Relaxed structures: Hf2TiSe4Te2

Shear strain was applied to Hf2TiSe4Te2 between [11-20] and [0001]. The strain is the decrease of the right angle between them, in hundredths of a radian. Only the atoms relaxed in the strained cells.

Hf2TiSe4Te2 (P3m1), relaxed in rVV10:
{"group": "P3m1", "cell": {"a": 3.797, "c": 19.189}, "sites": [["Hf", "1a", 0, 0, 0.3315], ["Hf", "1a", 0, 0, 0.6794], ["Se", "1b", "1/3", "2/3", 0.4145], ["Se", "1b", "1/3", "2/3", 0.7597], ["Se", "1c", "2/3", "1/3", 0.2488], ["Se", "1c", "2/3", "1/3", 0.9165], ["Te", "1b", "1/3", "2/3", 0.0822], ["Te", "1c", "2/3", "1/3", 0.5797], ["Ti", "1a", 0, 0, 0.9876]]}

Hf2TiSe4Te2 (P3m1), relaxed in r2SCAN+D3(BJ)-ATM+SOC:
{"group": "P3m1", "cell": {"a": 3.761, "c": 19.274}, "sites": [["Hf", "1a", 0, 0, 0.3316], ["Hf", "1a", 0, 0, 0.6796], ["Se", "1b", "1/3", "2/3", 0.4123], ["Se", "1b", "1/3", "2/3", 0.7578], ["Se", "1c", "2/3", "1/3", 0.251], ["Se", "1c", "2/3", "1/3", 0.918], ["Te", "1b", "1/3", "2/3", 0.0799], ["Te", "1c", "2/3", "1/3", 0.5824], ["Ti", "1a", 0, 0, 0.9876]]}

Hf2TiSe4Te2 (P3m1), relaxed in HSE06+D3(BJ):
{"group": "P3m1", "cell": {"a": 3.693, "c": 18.355}, "sites": [["Hf", "1a", 0, 0, 0.3311], ["Hf", "1a", 0, 0, 0.6786], ["Se", "1b", "1/3", "2/3", 0.4171], ["Se", "1b", "1/3", "2/3", 0.7624], ["Se", "1c", "2/3", "1/3", 0.2451], ["Se", "1c", "2/3", "1/3", 0.9152], ["Te", "1b", "1/3", "2/3", 0.085], ["Te", "1c", "2/3", "1/3", 0.5762], ["Ti", "1a", 0, 0, 0.9893]]}

Hf2TiSe4Te2 (P3m1), +2.25% shear strain between [11-20] and [0001], relaxed in r2SCAN+D3(BJ):
9
Lattice="1.878 0.0213 3.2528 1.878 0.0213 -3.2528 0.2136 19.1511 0" pbc="T T T"
Te 1.865 1.563 -1.085
Se 1.936 7.929 -1.086
Se 1.999 14.544 -1.082
Hf 0.074 6.35 -0.002
Hf 3.893 13.056 0.002
Ti 0.217 18.915 0.001
Se 1.968 4.816 1.082
Te 2.032 11.161 1.086
Se 2.108 17.593 1.084

Hf2TiSe4Te2 (P3m1), +2.25% shear strain between [11-20] and [0001], relaxed in rVV10:
9
Lattice="1.8983 0.0214 3.288 1.8983 0.0214 -3.288 0.2159 19.1885 0" pbc="T T T"
Te 1.888 1.599 -1.095
Se 1.957 7.973 -1.1
Se 2.02 14.6 -1.092
Hf 0.074 6.36 -0.004
Hf 3.935 13.081 0.004
Ti 0.218 18.952 0
Se 1.989 4.794 1.091
Te 2.053 11.146 1.099
Se 2.132 17.608 1.096

Hf2TiSe4Te2 (P3m1), +2.25% shear strain between [11-20] and [0001], relaxed in HSE06+D3(BJ):
9
Lattice="1.8465 0.0204 3.1982 1.8465 0.0204 -3.1982 0.21 18.3619 0" pbc="T T T"
Te 1.838 1.576 -1.064
Se 1.904 7.68 -1.065
Se 1.966 14.02 -1.068
Hf 0.073 6.082 -0.001
Hf 3.829 12.503 -0.002
Ti 0.214 18.161 0.002
Se 1.932 4.524 1.067
Te 1.995 10.605 1.062
Se 2.072 16.822 1.068

Hf2TiSe4Te2 (P3m1), +4.5% shear strain between [11-20] and [0001], relaxed in r2SCAN+D3(BJ):
9
Lattice="1.878 0.0426 3.2528 1.878 0.0426 -3.2528 0.4271 19.1511 0" pbc="T T T"
Te 1.856 1.584 -1.085
Se 1.992 7.948 -1.087
Se 2.119 14.563 -1.079
Hf 0.146 6.349 -0.003
Hf 4.029 13.098 0.005
Ti 0.436 18.917 -0.001
Se 2.055 4.837 1.08
Te 2.185 11.183 1.088
Se 2.341 17.617 1.082

Hf2TiSe4Te2 (P3m1), +4.5% shear strain between [11-20] and [0001], relaxed in rVV10:
9
Lattice="1.8983 0.0427 3.288 1.8983 0.0427 -3.288 0.4317 19.1885 0" pbc="T T T"
Te 1.88 1.62 -1.096
Se 2.018 7.994 -1.1
Se 2.135 14.618 -1.088
Hf 0.151 6.361 -0.005
Hf 4.067 13.122 0.007
Ti 0.442 18.952 -0.002
Se 2.081 4.818 1.09
Te 2.201 11.167 1.102
Se 2.368 17.632 1.093

Hf2TiSe4Te2 (P3m1), +4.5% shear strain between [11-20] and [0001], relaxed in HSE06+D3(BJ):
9
Lattice="1.8465 0.0409 3.1982 1.8465 0.0409 -3.1982 0.42 18.3619 0" pbc="T T T"
Te 1.828 1.593 -1.057
Se 1.968 7.701 -1.07
Se 2.082 14.038 -1.067
Hf 0.149 6.084 -0.003
Hf 3.96 12.543 -0.003
Ti 0.424 18.158 0.007
Se 2.024 4.549 1.06
Te 2.14 10.627 1.062
Se 2.295 16.843 1.072

Hf2TiSe4Te2 (P3m1), +6.75% shear strain between [11-20] and [0001], relaxed in r2SCAN+D3(BJ):
9
Lattice="1.878 0.0639 3.2528 1.878 0.0639 -3.2528 0.6407 19.1511 0" pbc="T T T"
Te 1.867 1.61 -1.096
Se 2.05 7.967 -1.085
Se 2.215 14.576 -1.065
Hf 0.22 6.348 -0.003
Hf 4.142 13.134 0.018
Ti 0.677 18.924 -0.015
Se 2.146 4.861 1.079
Te 2.315 11.199 1.1
Se 2.595 17.648 1.067

Hf2TiSe4Te2 (P3m1), +6.75% shear strain between [11-20] and [0001], relaxed in rVV10:
9
Lattice="1.8983 0.0641 3.288 1.8983 0.0641 -3.288 0.6476 19.1885 0" pbc="T T T"
Te 1.898 1.647 -1.109
Se 2.074 8.012 -1.099
Se 2.23 14.631 -1.072
Hf 0.223 6.359 -0.005
Hf 4.178 13.159 0.022
Ti 0.692 18.96 -0.017
Se 2.17 4.84 1.088
Te 2.329 11.184 1.115
Se 2.631 17.664 1.077

Hf2TiSe4Te2 (P3m1), +6.75% shear strain between [11-20] and [0001], relaxed in r2SCAN+D3(BJ)-ATM+SOC:
9
Lattice="1.8806 0.0643 3.2573 1.8806 0.0643 -3.2573 0.6416 19.2723 0" pbc="T T T"
Te 1.848 1.604 -1.091
Se 2.06 8.011 -1.081
Se 2.231 14.658 -1.08
Hf 0.227 6.394 0.004
Hf 4.162 13.218 0.004
Ti 0.656 19.036 -0.008
Se 2.157 4.908 1.087
Te 2.333 11.284 1.088
Se 2.578 17.763 1.076

Hf2TiSe4Te2 (P3m1), +6.75% shear strain between [11-20] and [0001], relaxed in HSE06+D3(BJ):
9
Lattice="1.8465 0.0613 3.1982 1.8465 0.0613 -3.1982 0.6299 18.3619 0" pbc="T T T"
Te 1.846 1.62 -1.069
Se 2.022 7.718 -1.067
Se 2.178 14.047 -1.053
Hf 0.219 6.083 -0.004
Hf 4.07 12.576 0.011
Ti 0.666 18.168 -0.006
Se 2.107 4.572 1.06
Te 2.266 10.641 1.072
Se 2.549 16.876 1.056
